Computed properties of ZnNi2In (P4/mmm)

ZnNi2In was derived from MgPt2In (Pmm2) by replacing Mg by Zn, then replacing Pt by Ni.

How was it computed?
Our DFT code relaxed the cell in PBEsol, with our DFT code's soft PAW datasets, plane waves to 420 eV, Gaussian smearing of 0.1 eV. A copy was also relaxed with the hybrid HSE06 (our DFT code) and the machine-learned potential SevenNet-0.

Computing times, on virtual CPUs of a shared AMD EPYC server
Method | k-points | One run
PBEsol (our DFT code) | 12×8×8 | 27 s on 1 CPU
r2SCAN (our DFT code) | 12×8×8 | 28 s on 1 CPU
rMS-RPBEl (VASP) | 12×8×8 | not given
HSEsol (our DFT code) | 10×7×7 | 57 s on 2 CPUs
HSE06 (our DFT code) | 10×7×7 | 53 s on 2 CPUs
SevenNet-0 | n/a | under 1 s on 1 CPU
PBEsol+DMFT (w2dynamics) | 18×16×16 | not given
One run is the wall time to compute the 4-atom cell from scratch, at fixed geometry with those k-points, plus any analysis of its bands, orbitals and charges, which differs between methods. DMFT's k-points and times are for primitive cells, which can have fewer atoms, and one run covers its bands and all the iterations of its loop.

The cell's proportions changed by 40% as it relaxed. The properties listed below are for a state with no moment on Ni. HSE06 tends to make a metal's bands too wide and its moments too large, so a GGA is often nearer to measurement. The density of states is a broadened average over interpolated bands, and can be 20% or more from the value at the Fermi level itself.

Where are the atoms?
data_ZnNi2In
_symmetry_space_group_name_H-M 'P4/mmm'
_symmetry_Int_Tables_number 123
_cell_length_a 3.964
_cell_length_b 3.964
_cell_length_c 3.373
_cell_angle_alpha 90
_cell_angle_beta 90
_cell_angle_gamma 90
loop_
_atom_site_label
_atom_site_fract_x
_atom_site_fract_y
_atom_site_fract_z
Zn1 0 0 0
In1 0.5 0.5 0
Ni1 0 0.5 0.5

What does the calculation predict?
Property | Method and value
Formation energy (eV/atom) | PBEsol gives −0.157, HSE06 gives −0.189, SevenNet-0 gives −0.173
Volume per atom (Å³) | PBEsol gives 13.25, HSE06 gives 13.56, SevenNet-0 gives 13.89
Bulk modulus (GPa) | PBEsol gives 152, HSE06 gives 139, SevenNet-0 gives 140
Density of states at E_F (states/eV per atom) | PBEsol gives 0.57, HSE06 gives 0.45
Shear modulus (GPa) | PBEsol gives 49, HSE06 gives 35, SevenNet-0 gives 28

It has no band gap in PBEsol, and the states at the Fermi level are mainly Ni d. It has none in HSEsol or HSE06 either. Dynamical mean-field theory (PBEsol+DMFT in w2dynamics; U = 8.5 eV and J = 0.93 eV on Ni d) describes the paramagnet at 600 K. Such results depend on U and J. The paramagnet is a Fermi liquid. It has a mass enhancement of 1.3 and no large unscreened d moment.

What is known of its stability?
At 0 K, PBEsol finds no imaginary vibration at the zone centre, though SevenNet-0 finds a vibration that is very soft or unstable.